Relaxed structures: Hf5FeSb2

In Hf5FeSb2, one Fe atom in 4 was replaced by Zn or Mo. All runs used one cell of 32 atoms, in which the atoms and the lattice relaxed.

Hf5FeSb2 (C2/c), relaxed in r2SCAN (VASP):
{"group": "C2/c", "cell": {"a": 12.177, "b": 10.833, "c": 5.56, "beta": 117.17}, "sites": [["Fe", "4e", 0, 0.0002, 0.25], ["Hf", "4e", 0, 0.4999, 0.25], ["Hf", "8f", 0.0696, 0.1993, 0.0697], ["Hf", "8f", 0.1993, 0.0696, 0.6994], ["Sb", "8f", 0.1644, 0.3357, 0.6644]]}

Hf5FeSb2 (C2/c), relaxed in PBEsol (VASP):
{"group": "C2/c", "cell": {"a": 12.101, "b": 10.797, "c": 5.463, "beta": 116.83}, "sites": [["Fe", "4e", 0, 0, 0.75], ["Hf", "4e", 0, 0.5, 0.25], ["Hf", "8f", 0.0701, 0.1996, 0.0702], ["Hf", "8f", 0.1995, 0.0701, 0.6999], ["Sb", "8f", 0.1644, 0.3356, 0.6643]]}

Zn substituting for Fe in Hf5FeSb2 (C2/c), 1 in 4, relaxed in r2SCAN (VASP):
32
Lattice="5.426 -5.4278 2.77 5.426 5.4278 -2.77 0 -0.0018 11.0767" pbc="T T T"
Hf 8.625 0.784 -0.047
Sb 3.656 1.795 -0.045
Hf 6.235 3.17 0.034
Zn 0.026 0 1.385
Hf 5.37 0 1.385
Hf 6.235 -3.171 2.735
Sb 7.208 1.777 2.706
Sb 3.656 -1.795 2.814
Hf 8.625 -0.785 2.816
Hf 2.274 0.762 2.796
Hf 4.686 3.275 2.77
Fe 10.762 0.084 4.134
Hf 5.43 0.032 4.154
Sb 7.208 -1.812 5.486
Hf 2.197 -0.777 5.529
Hf 8.675 0.748 5.537
Hf 6.189 3.283 5.549
Hf 4.646 -3.192 5.581
Sb 3.641 1.772 5.574
Hf 5.479 -0.001 6.923
Fe 10.745 -0.001 6.923
Hf 6.189 -3.286 8.297
Sb 3.641 -1.775 8.272
Hf 8.675 -0.751 8.309
Hf 2.197 0.775 8.316
Hf 4.646 3.19 8.264
Sb 7.208 1.81 8.36
Fe 10.762 -0.087 9.712
Hf 5.43 -0.034 9.692
Hf 2.274 -0.765 11.05
Hf 4.686 -3.278 11.076
Sb 7.208 -1.78 11.14

Zn substituting for Fe in Hf5FeSb2 (C2/c), 1 in 4, relaxed in PBEsol (VASP):
32
Lattice="5.4041 -5.4061 2.7216 5.4041 5.4061 -2.7216 0 0.0024 10.8911" pbc="T T T"
Hf 8.586 0.786 -0.047
Sb 3.632 1.79 -0.028
Hf 6.204 3.153 0.031
Zn 0.02 0 1.361
Hf 5.362 0 1.361
Hf 6.204 -3.152 2.692
Sb 7.184 1.771 2.68
Hf 4.658 3.251 2.723
Sb 3.632 -1.79 2.751
Hf 8.586 -0.786 2.769
Hf 2.261 0.765 2.751
Hf 5.409 0.015 4.083
Sb 7.183 -1.803 5.409
Hf 2.169 -0.772 5.437
Hf 8.631 0.758 5.445
Hf 4.625 -3.172 5.491
Sb 3.631 1.768 5.466
Hf 6.173 3.261 5.452
Fe 5.339 -5.33 6.795
Hf 5.452 0.001 6.807
Fe 10.73 0.001 6.807
Fe 5.339 5.333 6.819
Sb 3.631 -1.765 8.147
Hf 4.625 3.175 8.123
Hf 6.173 -3.258 8.162
Hf 8.631 -0.755 8.169
Hf 2.169 0.775 8.177
Sb 7.183 1.806 8.205
Hf 5.409 -0.012 9.531
Hf 4.658 -3.248 10.891
Sb 7.184 -1.768 10.934
Hf 2.261 -0.762 10.863

Zn substituting for Fe in Hf5FeSb2 (C2/c), 1 in 4, relaxed in N12 (VASP):
32
Lattice="5.3883 -5.3723 2.7274 5.3883 5.3723 -2.7274 0 -0.0132 10.8837" pbc="T T T"
Hf 8.547 0.785 -0.04
Sb 3.647 1.777 -0.031
Hf 6.225 3.141 0.039
Zn 0.046 -0.002 1.36
Hf 5.363 -0.002 1.36
Hf 6.225 -3.144 2.682
Hf 2.307 0.772 2.744
Sb 7.162 1.769 2.678
Hf 4.662 3.239 2.722
Sb 3.647 -1.78 2.752
Hf 8.547 -0.788 2.76
Hf 5.409 0.011 4.082
Fe 10.581 0.064 4.074
Sb 7.151 -1.813 5.413
Hf 2.229 -0.787 5.44
Hf 8.569 0.761 5.44
Hf 6.181 3.26 5.448
Hf 4.608 -3.152 5.483
Sb 3.63 1.74 5.462
Hf 5.426 -0.008 6.802
Fe 10.555 -0.008 6.802
Sb 3.63 -1.757 8.143
Hf 4.608 3.136 8.122
Hf 6.181 -3.276 8.157
Hf 8.569 -0.777 8.165
Hf 2.229 0.77 8.164
Sb 7.151 1.796 8.192
Fe 10.581 -0.08 9.53
Hf 5.409 -0.028 9.523
Hf 4.662 -3.256 10.883
Sb 7.162 -1.785 10.927
Hf 2.307 -0.788 10.861

Mo substituting for Fe in Hf5FeSb2 (C2/c), 1 in 4, relaxed in r2SCAN (VASP):
32
Lattice="5.4357 -5.4352 2.8011 5.4357 5.4352 -2.8011 0 -0.0038 11.1967" pbc="T T T"
Hf 8.628 0.774 -0.007
Sb 3.652 1.779 0.021
Hf 6.207 3.21 0.007
Hf 5.461 0 1.4
Mo 10.857 0 1.4
Fe 5.441 5.423 1.446
Hf 6.207 -3.211 2.792
Sb 3.652 -1.78 2.778
Hf 8.628 -0.775 2.806
Hf 2.22 0.775 2.818
Sb 7.214 1.795 2.845
Hf 4.679 3.288 2.795
Hf 5.441 -0.021 4.203
Hf 4.662 -3.199 5.616
Hf 2.143 -0.746 5.598
Hf 8.731 0.747 5.584
Sb 3.651 1.786 5.572
Hf 6.179 3.284 5.609
Sb 7.227 -1.771 5.653
Fe 0.07 -0.002 6.998
Hf 5.403 -0.002 6.998
Sb 7.227 1.767 8.343
Hf 6.179 -3.289 8.387
Sb 3.651 -1.791 8.424
Hf 8.731 -0.752 8.412
Hf 2.143 0.742 8.397
Hf 4.662 3.194 8.38
Hf 5.441 0.016 9.793
Hf 4.679 -3.293 11.201
Sb 7.214 -1.8 11.15
Hf 2.22 -0.78 11.178
Fe 5.441 -5.428 12.55

Mo substituting for Fe in Hf5FeSb2 (C2/c), 1 in 4, relaxed in PBEsol (VASP):
32
Lattice="5.4172 -5.4184 2.7485 5.4172 5.4184 -2.7485 0 -0.0033 10.9874" pbc="T T T"
Hf 8.59 0.78 -0.005
Sb 3.641 1.776 0.014
Hf 6.198 3.188 0.003
Hf 5.441 0 1.373
Mo 10.823 0 1.373
Fe 5.416 5.405 1.41
Hf 6.198 -3.189 2.744
Sb 3.641 -1.777 2.733
Hf 4.659 3.275 2.737
Hf 8.59 -0.781 2.752
Hf 2.227 0.78 2.762
Sb 7.19 1.79 2.789
Hf 5.421 -0.015 4.126
Hf 4.64 -3.182 5.511
Sb 7.203 -1.77 5.541
Hf 2.143 -0.751 5.488
Hf 8.698 0.751 5.481
Sb 3.637 1.781 5.475
Hf 6.167 3.271 5.504
Fe 0.039 -0.002 6.867
Hf 5.39 -0.002 6.867
Hf 6.167 -3.276 8.23
Hf 2.143 0.747 8.246
Sb 7.203 1.765 8.193
Hf 4.64 3.178 8.223
Sb 3.637 -1.785 8.259
Hf 8.698 -0.756 8.254
Hf 5.421 0.011 9.608
Sb 7.19 -1.795 10.945
Hf 4.659 -3.28 10.998
Hf 2.227 -0.784 10.972
Fe 5.416 -5.41 12.324

Mo substituting for Fe in Hf5FeSb2 (C2/c), 1 in 4, relaxed in N12 (VASP):
32
Lattice="5.3921 -5.3851 2.7578 5.3921 5.3851 -2.7578 0 -0.0292 10.9745" pbc="T T T"
Hf 8.535 0.782 -0.03
Sb 3.634 1.757 -0.003
Hf 6.193 3.172 0.043
Hf 5.386 -0.004 1.372
Mo 10.779 -0.004 1.372
Hf 6.193 -3.18 2.701
Sb 3.634 -1.764 2.746
Hf 2.272 0.783 2.739
Hf 8.535 -0.789 2.773
Sb 7.144 1.78 2.762
Hf 4.624 3.252 2.765
Hf 5.43 -0.026 4.12
Fe 10.583 -0.04 4.157
Sb 3.641 1.757 5.445
Hf 4.627 -3.184 5.505
Sb 7.162 -1.776 5.549
Hf 2.204 -0.773 5.5
Hf 8.588 0.76 5.464
Hf 6.166 3.242 5.507
Fe 0.214 -0.018 6.859
Hf 5.345 -0.018 6.859
Hf 6.166 -3.278 8.211
Hf 2.204 0.736 8.218
Sb 7.162 1.74 8.169
Hf 4.627 3.147 8.214
Sb 3.641 -1.794 8.273
Hf 8.588 -0.797 8.254
Hf 5.43 -0.01 9.598
Fe 10.583 0.003 9.561
Hf 4.624 -3.289 10.953
Sb 7.144 -1.817 10.956
Hf 2.272 -0.819 10.979
